Relaxed structures: NbRhCuIn

Films of NbRhCuIn with (110) faces were cut to different thicknesses. Each has the bulk's composition, and bare surfaces. The in-plane lattice was held at the bulk's, and all atoms relaxed.

NbRhCuIn (F-43m), relaxed in r2SCAN+rVV10:
{"group": "F-43m", "cell": {"a": 6.301}, "sites": [["Cu", "4d", 0.25, 0.25, 0.75], ["In", "4b", 0, 0, 0.5], ["Nb", "4a", 0, 0, 0], ["Rh", "4c", 0.25, 0.25, 0.25]]}

The (110) surface of NbRhCuIn (F-43m), 4.4 Å film, relaxed in r2SCAN:
8
Lattice="6.3209 0 0 0 4.4696 0 0 0 15.2221" pbc="T T F"
Cu 1.815 0 6.224
In 0.072 2.235 6.182
Rh 4.509 0 6.44
Nb 3.086 2.235 7.036
Nb 6.246 0 8.186
Rh 1.348 2.235 8.782
In 3.232 0 9.04
Cu 4.976 2.235 8.998

The (110) surface of NbRhCuIn (F-43m), 4.4 Å film, relaxed in PBEsol:
8
Lattice="6.285 0 0 0 4.4441 0 0 0 15.2221" pbc="T T F"
Cu 1.806 0 6.239
In 0.044 2.222 6.194
Rh 4.475 0 6.457
Nb 3.103 2.222 7.046
Nb 6.246 0 8.176
Rh 1.332 2.222 8.765
In 3.187 0 9.028
Cu 4.948 2.222 8.983

The (110) surface of NbRhCuIn (F-43m), 4.4 Å film, relaxed in r2SCAN+rVV10:
8
Lattice="6.3006 0 0 0 4.4552 0 0 0 15.2221" pbc="T T F"
Cu 1.805 0 6.223
In 0.07 2.228 6.184
Rh 4.497 0 6.439
Nb 3.078 2.228 7.031
Nb 6.228 0 8.191
Rh 1.347 2.228 8.783
In 3.221 0 9.038
Cu 4.955 2.228 8.999

The (110) surface of NbRhCuIn (F-43m), 6.7 Å film, relaxed in r2SCAN:
12
Lattice="6.3209 0 0 0 4.4696 0 0 0 17.4442" pbc="T T F"
In 0.012 2.235 6.257
Cu 1.593 0 6.381
Rh 4.718 0 6.691
Nb 3.138 2.235 6.703
In 3.057 0 8.722
Nb 6.29 0 8.722
Rh 1.545 2.235 8.722
Cu 4.953 2.235 8.722
Nb 3.138 2.235 10.741
Rh 4.718 0 10.753
Cu 1.593 0 11.063
In 0.012 2.235 11.188

The (110) surface of NbRhCuIn (F-43m), 6.7 Å film, relaxed in PBEsol:
12
Lattice="6.285 0 0 0 4.4441 0 0 0 17.4442" pbc="T T F"
In 0.012 2.222 6.265
Cu 1.584 0 6.4
Rh 4.68 0 6.697
Nb 3.134 2.222 6.721
In 3.034 0 8.722
Nb 6.26 0 8.722
Rh 1.514 2.222 8.722
Cu 4.938 2.222 8.722
Rh 4.68 0 10.748
Nb 3.134 2.222 10.723
Cu 1.584 0 11.044
In 0.012 2.222 11.179

The (110) surface of NbRhCuIn (F-43m), 6.7 Å film, relaxed in r2SCAN+rVV10:
12
Lattice="6.3006 0 0 0 4.4552 0 0 0 17.4442" pbc="T T F"
In 0.012 2.228 6.262
Cu 1.584 0 6.395
Rh 4.702 0 6.691
Nb 3.132 2.228 6.7
In 3.052 0 8.722
Nb 6.273 0 8.722
Rh 1.537 2.228 8.722
Cu 4.931 2.228 8.722
Nb 3.132 2.228 10.744
Rh 4.702 0 10.754
Cu 1.584 0 11.049
In 0.012 2.228 11.182

The (110) surface of NbRhCuIn (F-43m), 8.9 Å film, relaxed in r2SCAN:
16
Lattice="6.3209 0 0 0 4.4696 0 0 0 19.6662" pbc="T T F"
In 6.254 2.235 6.266
Nb 3.18 2.235 6.503
Cu 1.732 0 6.606
Rh 4.659 0 6.734
Rh 1.606 2.235 8.491
Cu 4.718 2.235 8.556
Nb 6.314 0 8.652
In 3.141 0 8.929
In 6.301 2.235 10.737
Nb 3.153 2.235 11.014
Cu 1.558 0 11.11
Rh 4.766 0 11.175
Rh 1.499 2.235 12.933
Cu 4.893 2.235 13.06
Nb 0.02 0 13.164
In 3.094 0 13.4

The (110) surface of NbRhCuIn (F-43m), 8.9 Å film, relaxed in PBEsol:
16
Lattice="6.285 0 0 0 4.4441 0 0 0 19.6662" pbc="T T F"
In 6.224 2.222 6.284
Nb 3.162 2.222 6.518
Cu 1.717 0 6.631
Rh 4.628 0 6.746
Rh 1.605 2.222 8.5
Cu 4.686 2.222 8.561
Nb 6.279 0 8.664
In 3.124 0 8.945
In 6.267 2.222 10.721
Nb 3.136 2.222 11.002
Cu 1.543 0 11.105
Rh 4.747 0 11.166
Rh 1.486 2.222 12.921
Cu 4.859 2.222 13.036
Nb 0.02 0 13.148
In 3.082 0 13.382

The (110) surface of NbRhCuIn (F-43m), 8.9 Å film, relaxed in r2SCAN+rVV10:
16
Lattice="6.3006 0 0 0 4.4552 0 0 0 19.6662" pbc="T T F"
In 6.239 2.228 6.275
Nb 3.17 2.228 6.506
Cu 1.716 0 6.614
Rh 4.647 0 6.738
Rh 1.601 2.228 8.502
Cu 4.703 2.228 8.561
Nb 6.294 0 8.663
In 3.132 0 8.928
In 6.282 2.228 10.739
Nb 3.144 2.228 11.004
Cu 1.553 0 11.105
Rh 4.751 0 11.164
Rh 1.497 2.228 12.929
Cu 4.867 2.228 13.052
Nb 0.02 0 13.16
In 3.089 0 13.392

The (110) surface of NbRhCuIn (F-43m), 11.1 Å film, relaxed in r2SCAN:
20
Lattice="6.3209 0 0 0 4.4696 0 0 0 21.8883" pbc="T T F"
In 6.271 2.235 6.294
Cu 1.691 0 6.521
Nb 3.169 2.235 6.586
Rh 4.667 0 6.677
Nb 6.311 0 8.638
Rh 1.581 2.235 8.612
Cu 4.815 2.235 8.664
In 3.126 0 8.829
Cu 1.454 0 10.944
Rh 4.776 0 10.944
In 0.025 2.235 10.944
Nb 3.174 2.235 10.944
In 3.126 0 13.06
Cu 4.815 2.235 13.224
Nb 6.311 0 13.251
Rh 1.581 2.235 13.276
Rh 4.667 0 15.212
Nb 3.169 2.235 15.302
Cu 1.691 0 15.368
In 6.271 2.235 15.594

The (110) surface of NbRhCuIn (F-43m), 11.1 Å film, relaxed in PBEsol:
20
Lattice="6.285 0 0 0 4.4441 0 0 0 21.8883" pbc="T T F"
In 6.238 2.222 6.318
Cu 1.674 0 6.548
Nb 3.151 2.222 6.618
Rh 4.636 0 6.693
Rh 1.571 2.222 8.629
Nb 6.275 0 8.65
Cu 4.791 2.222 8.679
In 3.108 0 8.848
Cu 1.442 0 10.944
Rh 4.761 0 10.944
In 0.029 2.222 10.944
Nb 3.157 2.222 10.944
In 3.108 0 13.041
Nb 6.275 0 13.238
Cu 4.791 2.222 13.209
Rh 1.571 2.222 13.259
Rh 4.636 0 15.195
Cu 1.674 0 15.34
Nb 3.151 2.222 15.27
In 6.238 2.222 15.57

The (110) surface of NbRhCuIn (F-43m), 11.1 Å film, relaxed in r2SCAN+rVV10:
20
Lattice="6.3006 0 0 0 4.4552 0 0 0 21.8883" pbc="T T F"
In 6.253 2.228 6.306
Cu 1.678 0 6.533
Nb 3.159 2.228 6.59
Rh 4.654 0 6.685
Nb 6.292 0 8.649
Rh 1.575 2.228 8.622
Cu 4.797 2.228 8.669
In 3.118 0 8.833
Cu 1.454 0 10.944
Rh 4.762 0 10.944
In 0.025 2.228 10.944
Nb 3.163 2.228 10.944
In 3.118 0 13.056
Nb 6.292 0 13.24
Cu 4.797 2.228 13.219
Rh 1.575 2.228 13.266
Rh 4.654 0 15.203
Nb 3.159 2.228 15.298
Cu 1.678 0 15.355
In 6.253 2.228 15.583
